Relaxed structures: CdGa2HfO6

In CdGa2HfO6, every Ga atom was replaced by Al, Sc or In. Each began in the structure of CdGa2HfO6, and the atoms and the lattice relaxed within its symmetry.

CdGa2HfO6 (P-6m2), unstable to distortion according to a learned potential, relaxed in PBEsol (VASP):
{"group": "P-6m2", "cell": {"a": 3.4, "c": 12.645}, "sites": [["Cd", "1a", 0, 0, 0], ["Ga", "2i", "2/3", "1/3", 0.2474], ["Hf", "1d", "1/3", "2/3", 0.5], ["O", "1e", "2/3", "1/3", 0], ["O", "1f", "2/3", "1/3", 0.5], ["O", "2g", 0, 0, 0.1988], ["O", "2h", "1/3", "2/3", 0.34]]}

CdGa2HfO6 (P-6m2), unstable to distortion according to a learned potential, relaxed in LDA (GPAW):
{"group": "P-6m2", "cell": {"a": 3.364, "c": 12.436}, "sites": [["Cd", "1a", 0, 0, 0], ["Ga", "2i", "2/3", "1/3", 0.2461], ["Hf", "1d", "1/3", "2/3", 0.5], ["O", "1e", "2/3", "1/3", 0], ["O", "1f", "2/3", "1/3", 0.5], ["O", "2g", 0, 0, 0.1955], ["O", "2h", "1/3", "2/3", 0.3372]]}

CdAl2HfO6 (P-6m2), unstable to distortion according to a learned potential, relaxed in PBEsol (VASP) (doubtful: two programs disagree under PBEsol):
{"group": "P-6m2", "cell": {"a": 3.355, "c": 12.537}, "sites": [["Al", "2i", "2/3", "1/3", 0.2481], ["Cd", "1a", 0, 0, 0], ["Hf", "1d", "1/3", "2/3", 0.5], ["O", "1e", "2/3", "1/3", 0], ["O", "1f", "2/3", "1/3", 0.5], ["O", "2g", 0, 0, 0.2019], ["O", "2h", "1/3", "2/3", 0.3379]]}

CdAl2HfO6 (P-6m2), unstable to distortion according to a learned potential, relaxed in LDA (GPAW):
{"group": "P-6m2", "cell": {"a": 3.324, "c": 12.348}, "sites": [["Al", "2i", "2/3", "1/3", 0.2459], ["Cd", "1a", 0, 0, 0], ["Hf", "1d", "1/3", "2/3", 0.5], ["O", "1e", "2/3", "1/3", 0], ["O", "1f", "2/3", "1/3", 0.5], ["O", "2g", 0, 0, 0.1995], ["O", "2h", "1/3", "2/3", 0.3358]]}

CdAl2HfO6 (P-6m2), unstable to distortion according to a learned potential, relaxed in mBEEF (VASP):
{"group": "P-6m2", "cell": {"a": 3.337, "c": 12.956}, "sites": [["Al", "2i", "2/3", "1/3", 0.2548], ["Cd", "1a", 0, 0, 0], ["Hf", "1d", "1/3", "2/3", 0.5], ["O", "1e", "2/3", "1/3", 0], ["O", "1f", "2/3", "1/3", 0.5], ["O", "2g", 0, 0, 0.2097], ["O", "2h", "1/3", "2/3", 0.3441]]}

CdSc2HfO6 (P-6m2), unstable to distortion according to a learned potential, relaxed in PBEsol (VASP):
{"group": "P-6m2", "cell": {"a": 3.488, "c": 12.485}, "sites": [["Cd", "1a", 0, 0, 0], ["Hf", "1d", "1/3", "2/3", 0.5], ["O", "1e", "2/3", "1/3", 0], ["O", "1f", "2/3", "1/3", 0.5], ["O", "2g", 0, 0, 0.1946], ["O", "2h", "1/3", "2/3", 0.3399], ["Sc", "2i", "2/3", "1/3", 0.2423]]}

CdSc2HfO6 (P-6m2), unstable to distortion according to a learned potential, relaxed in LDA (GPAW):
{"group": "P-6m2", "cell": {"a": 3.448, "c": 12.273}, "sites": [["Cd", "1a", 0, 0, 0], ["Hf", "1d", "1/3", "2/3", 0.5], ["O", "1e", "2/3", "1/3", 0], ["O", "1f", "2/3", "1/3", 0.5], ["O", "2g", 0, 0, 0.1922], ["O", "2h", "1/3", "2/3", 0.3372], ["Sc", "2i", "2/3", "1/3", 0.2408]]}

CdSc2HfO6 (P-6m2), unstable to distortion according to a learned potential, relaxed in mBEEF (VASP):
{"group": "P-6m2", "cell": {"a": 3.501, "c": 12.758}, "sites": [["Cd", "1a", 0, 0, 0], ["Hf", "1d", "1/3", "2/3", 0.5], ["O", "1e", "2/3", "1/3", 0], ["O", "1f", "2/3", "1/3", 0.5], ["O", "2g", 0, 0, 0.1975], ["O", "2h", "1/3", "2/3", 0.3443], ["Sc", "2i", "2/3", "1/3", 0.2461]]}

CdIn2HfO6 (P-6m2), unstable to distortion according to a learned potential, relaxed in r2SCAN (VASP):
{"group": "P-6m2", "cell": {"a": 3.54, "c": 12.766}, "sites": [["Cd", "1a", 0, 0, 0], ["Hf", "1d", "1/3", "2/3", 0.5], ["In", "2i", "2/3", "1/3", 0.2424], ["O", "1e", "2/3", "1/3", 0], ["O", "1f", "2/3", "1/3", 0.5], ["O", "2g", 0, 0, 0.1914], ["O", "2h", "1/3", "2/3", 0.3433]]}

CdIn2HfO6 (P-6m2), unstable to distortion according to a learned potential, relaxed in PBEsol (VASP):
{"group": "P-6m2", "cell": {"a": 3.529, "c": 12.767}, "sites": [["Cd", "1a", 0, 0, 0], ["Hf", "1d", "1/3", "2/3", 0.5], ["In", "2i", "2/3", "1/3", 0.2432], ["O", "1e", "2/3", "1/3", 0], ["O", "1f", "2/3", "1/3", 0.5], ["O", "2g", 0, 0, 0.1902], ["O", "2h", "1/3", "2/3", 0.3429]]}

CdIn2HfO6 (P-6m2), unstable to distortion according to a learned potential, relaxed in LDA (GPAW):
{"group": "P-6m2", "cell": {"a": 3.487, "c": 12.56}, "sites": [["Cd", "1a", 0, 0, 0], ["Hf", "1d", "1/3", "2/3", 0.5], ["In", "2i", "2/3", "1/3", 0.2416], ["O", "1e", "2/3", "1/3", 0], ["O", "1f", "2/3", "1/3", 0.5], ["O", "2g", 0, 0, 0.1882], ["O", "2h", "1/3", "2/3", 0.3403]]}

CdIn2HfO6 (P-6m2), unstable to distortion according to a learned potential, relaxed in mBEEF (VASP):
{"group": "P-6m2", "cell": {"a": 3.524, "c": 13.146}, "sites": [["Cd", "1a", 0, 0, 0], ["Hf", "1d", "1/3", "2/3", 0.5], ["In", "2i", "2/3", "1/3", 0.2494], ["O", "1e", "2/3", "1/3", 0], ["O", "1f", "2/3", "1/3", 0.5], ["O", "2g", 0, 0, 0.1971], ["O", "2h", "1/3", "2/3", 0.3486]]}

CdAl2HfO6 (P-6m2), held on the lattice of CdGa2HfO6, relaxed in r2SCAN (VASP):
{"group": "P-6m2", "cell": {"a": 3.402, "c": 12.701}, "sites": [["Al", "2i", "2/3", "1/3", 0.2494], ["Cd", "1a", 0, 0, 0], ["Hf", "1d", "1/3", "2/3", 0.5], ["O", "1e", "2/3", "1/3", 0], ["O", "1f", "2/3", "1/3", 0.5], ["O", "2g", 0, 0, 0.2056], ["O", "2h", "1/3", "2/3", 0.3403]]}

CdAl2HfO6 (P-6m2), held on the lattice of CdGa2HfO6, relaxed in PBEsol (VASP):
{"group": "P-6m2", "cell": {"a": 3.4, "c": 12.645}, "sites": [["Al", "2i", "2/3", "1/3", 0.2491], ["Cd", "1a", 0, 0, 0], ["Hf", "1d", "1/3", "2/3", 0.5], ["O", "1e", "2/3", "1/3", 0], ["O", "1f", "2/3", "1/3", 0.5], ["O", "2g", 0, 0, 0.2043], ["O", "2h", "1/3", "2/3", 0.3393]]}

CdAl2HfO6 (P-6m2), held on the lattice of CdGa2HfO6, relaxed in LDA (GPAW):
{"group": "P-6m2", "cell": {"a": 3.364, "c": 12.438}, "sites": [["Al", "2i", "2/3", "1/3", 0.2467], ["Cd", "1a", 0, 0, 0], ["Hf", "1d", "1/3", "2/3", 0.5], ["O", "1e", "2/3", "1/3", 0], ["O", "1f", "2/3", "1/3", 0.5], ["O", "2g", 0, 0, 0.2011], ["O", "2h", "1/3", "2/3", 0.3367]]}

CdAl2HfO6 (P-6m2), held on the lattice of CdGa2HfO6, relaxed in mBEEF (VASP):
{"group": "P-6m2", "cell": {"a": 3.376, "c": 13.57}, "sites": [["Al", "2i", "2/3", "1/3", 0.2644], ["Cd", "1a", 0, 0, 0], ["Hf", "1d", "1/3", "2/3", 0.5], ["O", "1e", "2/3", "1/3", 0], ["O", "1f", "2/3", "1/3", 0.5], ["O", "2g", 0, 0, 0.2223], ["O", "2h", "1/3", "2/3", 0.3514]]}
